Rb4AuCl3 (Pm-3m)

Rb4AuCl3 was modelled from K4AuCl3 (Pm-3m) by replacing K by Rb.

Structure relaxed by HSE06 in the program VASP. Also run on that structure: the hybrid PBEsol0 (VASP). Relaxed separately: r2SCAN (VASP) and the machine-learned potential PET-MAD-S 1.6.

Computing times, on virtual CPUs of a shared Intel Xeon server
Method | k-points | One run
HSE06 (VASP) | 3×3×3 | not given
r2SCAN (VASP) | 4×4×4 | not given
TPSS (Quantum ESPRESSO) | 4×4×4 | 3.5 min on 4 CPUs
PBEsol0 (VASP) | 2×2×2 | not given
PET-MAD-S 1.6 | n/a | under 1 s on 1 CPU
One run is the wall time to compute the 8-atom cell from scratch, at fixed geometry with those k-points, plus any analysis of its bands, orbitals and charges, which differs between methods. Semilocal runs correct the energies, forces and stresses of HSE06 (VASP) for a coarse k-mesh, and a single run's time leaves them out.

PBEsol0 is a global hybrid on PBEsol. The HSE06 k-mesh is coarse, which can put its gap about 0.05 eV off.

Band gap (eV): HSE06 gives 4.07, r2SCAN gives 3.89, PBEsol0 gives 4.75
Formation energy (eV/atom): HSE06 gives −1.575, r2SCAN gives −1.715, PET-MAD-S 1.6 gives −1.721
Volume per atom (Å³): HSE06 gives 38.94, r2SCAN gives 37.62, PET-MAD-S 1.6 gives 37.46
Bulk modulus (GPa): PET-MAD-S 1.6 gives 15
Harmonic-mean electron mass (m_e): r2SCAN gives 0.669
Harmonic-mean hole mass (m_e): r2SCAN gives 1.10
Shear modulus (GPa): PET-MAD-S 1.6 gives 9
Debye temperature from elasticity (K): PET-MAD-S 1.6 gives 154
Highest TO phonon at Γ (cm⁻¹): r2SCAN gives 115, PET-MAD-S 1.6 gives 117

In HSE06 the gap is indirect.

At 0 K, PBEsol in the program VASP finds no imaginary vibration at the zone centre.

The crystal is cubic (Pm-3m). Its primitive cell in extended XYZ format, in Å:
8
Lattice="6.7788 0 0 0 6.7788 0 0 0 6.7788" pbc="T T T"
Cl 3.389 0 0
Cl 0 3.389 0
Cl 0 0 3.389
Rb 0 0 0
Rb 0 3.389 3.389
Rb 3.389 0 3.389
Rb 3.389 3.389 0
Au 3.389 3.389 3.389